Relaxed structures: HfMn2

In HfMn2, every Hf atom was replaced by Sc, Ti or Zr. Each began in the structure of HfMn2, and the atoms and the lattice relaxed within its symmetry.

ScMn2 (P63/mmc), relaxed in LDA (Quantum ESPRESSO):
{"group": "P6_3/mmc", "cell": {"a": 4.775, "c": 7.851}, "sites": [["Mn", "2a", 0, 0, 0], ["Mn", "6h", 0.171, 0.3421, 0.75], ["Sc", "4f", "1/3", "2/3", 0.0628]]}

TiMn2 (P63/mmc), relaxed in LDA (Quantum ESPRESSO):
{"group": "P6_3/mmc", "cell": {"a": 4.627, "c": 7.656}, "sites": [["Mn", "2a", 0, 0, 0], ["Mn", "6h", 0.1721, 0.3442, 0.75], ["Ti", "4f", "1/3", "2/3", 0.0629]]}

ZrMn2 (P63/mmc), relaxed in LDA (Quantum ESPRESSO):
{"group": "P6_3/mmc", "cell": {"a": 4.806, "c": 8.013}, "sites": [["Mn", "2a", 0, 0, 0], ["Mn", "6h", 0.1697, 0.3395, 0.75], ["Zr", "4f", "1/3", "2/3", 0.0627]]}

TiMn2 (P63/mmc), held on the lattice of HfMn2, relaxed in LDA (Quantum ESPRESSO):
{"group": "P6_3/mmc", "cell": {"a": 4.779, "c": 7.947}, "sites": [["Mn", "2a", 0, 0, 0], ["Mn", "6h", 0.1724, 0.3449, 0.75], ["Ti", "4f", "1/3", "2/3", 0.0635]]}
